Relaxed structures: Ti2ZnN

In Ti2ZnN, one Ti atom in 16 was replaced by Mg, Ta or Au. All runs used one cell of 32 atoms, in which the atoms and the lattice relaxed.

Mg substituting for Ti in Ti2ZnN (P63/mmc), 1 in 16, relaxed in r2SCAN:
{"group": "P3m1", "cell": {"a": 6.012, "c": 13.376}, "sites": [["Mg", "1a", 0, 0, 0.5992], ["N", "1b", "1/3", "2/3", 0.0006], ["N", "1b", "1/3", "2/3", 0.4994], ["N", "3d", 0.3328, 0.1664, 0.0005], ["N", "3d", 0.338, 0.169, 0.4969], ["Ti", "1a", 0, 0, 0.9158], ["Ti", "1c", "2/3", "1/3", 0.0851], ["Ti", "1c", "2/3", "1/3", 0.411], ["Ti", "3d", 0.1662, 0.3323, 0.4159], ["Ti", "3d", 0.1664, 0.3329, 0.0844], ["Ti", "3d", 0.5006, 0.0012, 0.9164], ["Ti", "3d", 0.5011, 0.0022, 0.5815], ["Zn", "1a", 0, 0, 0.2498], ["Zn", "1c", "2/3", "1/3", 0.7487], ["Zn", "3d", 0.0043, 0.5022, 0.2492], ["Zn", "3d", 0.1788, 0.3576, 0.752]]}

Mg substituting for Ti in Ti2ZnN (P63/mmc), 1 in 16, relaxed in PBEsol:
{"group": "P3m1", "cell": {"a": 5.976, "c": 13.289}, "sites": [["Mg", "1a", 0, 0, 0.5998], ["N", "1b", "1/3", "2/3", 0.0005], ["N", "1b", "1/3", "2/3", 0.4992], ["N", "3d", 0.3329, 0.1664, 0.0005], ["N", "3d", 0.3379, 0.169, 0.4968], ["Ti", "1a", 0, 0, 0.9162], ["Ti", "1c", "2/3", "1/3", 0.0848], ["Ti", "1c", "2/3", "1/3", 0.4112], ["Ti", "3d", 0.1664, 0.3327, 0.416], ["Ti", "3d", 0.1665, 0.3329, 0.0841], ["Ti", "3d", 0.5007, 0.0014, 0.9168], ["Ti", "3d", 0.501, 0.002, 0.5809], ["Zn", "1a", 0, 0, 0.2497], ["Zn", "1c", "2/3", "1/3", 0.7485], ["Zn", "3d", 0.0039, 0.502, 0.2491], ["Zn", "3d", 0.1785, 0.357, 0.7525]]}

Ta substituting for Ti in Ti2ZnN (P63/mmc), 1 in 16, relaxed in r2SCAN:
{"group": "P3m1", "cell": {"a": 6.013, "c": 13.33}, "sites": [["N", "1b", "1/3", "2/3", 0.0004], ["N", "1b", "1/3", "2/3", 0.4991], ["N", "3d", 0.3329, 0.1664, 0.0001], ["N", "3d", 0.336, 0.168, 0.4983], ["Ta", "1a", 0, 0, 0.5887], ["Ti", "1a", 0, 0, 0.9146], ["Ti", "1c", "2/3", "1/3", 0.0847], ["Ti", "1c", "2/3", "1/3", 0.4149], ["Ti", "3d", 0.0001, 0.5001, 0.916], ["Ti", "3d", 0.0007, 0.5003, 0.5849], ["Ti", "3d", 0.1665, 0.333, 0.0847], ["Ti", "3d", 0.1667, 0.3334, 0.4143], ["Zn", "1a", 0, 0, 0.2497], ["Zn", "1c", "2/3", "1/3", 0.7506], ["Zn", "3d", 0.0004, 0.5002, 0.2496], ["Zn", "3d", 0.1681, 0.3361, 0.7513]]}

Ta substituting for Ti in Ti2ZnN (P63/mmc), 1 in 16, relaxed in PBEsol:
{"group": "P3m1", "cell": {"a": 5.977, "c": 13.238}, "sites": [["N", "1b", "1/3", "2/3", 0.0005], ["N", "1b", "1/3", "2/3", 0.4991], ["N", "3d", 0.3329, 0.1664, 0.0001], ["N", "3d", 0.3362, 0.1681, 0.4983], ["Ta", "1a", 0, 0, 0.5886], ["Ti", "1a", 0, 0, 0.9149], ["Ti", "1c", "2/3", "1/3", 0.0845], ["Ti", "1c", "2/3", "1/3", 0.4148], ["Ti", "3d", 0.0001, 0.5001, 0.9163], ["Ti", "3d", 0.0007, 0.5004, 0.5845], ["Ti", "3d", 0.1665, 0.3329, 0.0845], ["Ti", "3d", 0.1668, 0.3336, 0.4145], ["Zn", "1a", 0, 0, 0.2497], ["Zn", "1c", "2/3", "1/3", 0.7506], ["Zn", "3d", 0.0006, 0.5003, 0.2495], ["Zn", "3d", 0.1686, 0.3372, 0.7513]]}

Au substituting for Ti in Ti2ZnN (P63/mmc), 1 in 16, relaxed in r2SCAN:
{"group": "P3m1", "cell": {"a": 6.003, "c": 13.527}, "sites": [["Au", "1a", 0, 0, 0.6384], ["N", "1b", "1/3", "2/3", 0.0005], ["N", "1b", "1/3", "2/3", 0.4993], ["N", "3d", 0.3326, 0.1663, 0.0017], ["N", "3d", 0.3513, 0.1757, 0.4865], ["Ti", "1a", 0, 0, 0.916], ["Ti", "1c", "2/3", "1/3", 0.0865], ["Ti", "1c", "2/3", "1/3", 0.4013], ["Ti", "3d", 0.1641, 0.3282, 0.4153], ["Ti", "3d", 0.1665, 0.333, 0.084], ["Ti", "3d", 0.5013, 0.0026, 0.9184], ["Ti", "3d", 0.5051, 0.0103, 0.5772], ["Zn", "1a", 0, 0, 0.2485], ["Zn", "1c", "2/3", "1/3", 0.75], ["Zn", "3d", 0.0138, 0.5069, 0.247], ["Zn", "3d", 0.1871, 0.3742, 0.7564]]}

Au substituting for Ti in Ti2ZnN (P63/mmc), 1 in 16, relaxed in PBEsol:
{"group": "P3m1", "cell": {"a": 5.965, "c": 13.421}, "sites": [["Au", "1a", 0, 0, 0.6343], ["N", "1b", "1/3", "2/3", 0.0005], ["N", "1b", "1/3", "2/3", 0.4993], ["N", "3d", 0.3328, 0.1664, 0.0017], ["N", "3d", 0.3506, 0.1753, 0.487], ["Ti", "1a", 0, 0, 0.9165], ["Ti", "1c", "2/3", "1/3", 0.0863], ["Ti", "1c", "2/3", "1/3", 0.4021], ["Ti", "3d", 0.1647, 0.3295, 0.4154], ["Ti", "3d", 0.1665, 0.333, 0.0839], ["Ti", "3d", 0.5012, 0.0025, 0.9185], ["Ti", "3d", 0.5046, 0.0091, 0.5773], ["Zn", "1a", 0, 0, 0.2486], ["Zn", "1c", "2/3", "1/3", 0.7498], ["Zn", "3d", 0.013, 0.5065, 0.2472], ["Zn", "3d", 0.1853, 0.3707, 0.7566]]}

Au substituting for Ti in Ti2ZnN (P63/mmc), 1 in 16, relaxed in r2SCAN+SOC:
{"group": "P3m1", "cell": {"a": 6.002, "c": 13.524}, "sites": [["Au", "1a", 0, 0, 0.6382], ["N", "1b", "1/3", "2/3", 0.0005], ["N", "1b", "1/3", "2/3", 0.4994], ["N", "3d", 0.3326, 0.1663, 0.0017], ["N", "3d", 0.3516, 0.1758, 0.4864], ["Ti", "1a", 0, 0, 0.9159], ["Ti", "1c", "2/3", "1/3", 0.0866], ["Ti", "1c", "2/3", "1/3", 0.4013], ["Ti", "3d", 0.1641, 0.3282, 0.4153], ["Ti", "3d", 0.1665, 0.333, 0.084], ["Ti", "3d", 0.5013, 0.0026, 0.9183], ["Ti", "3d", 0.5051, 0.0103, 0.5774], ["Zn", "1a", 0, 0, 0.2485], ["Zn", "1c", "2/3", "1/3", 0.7502], ["Zn", "3d", 0.0139, 0.507, 0.2471], ["Zn", "3d", 0.1868, 0.3737, 0.7563]]}
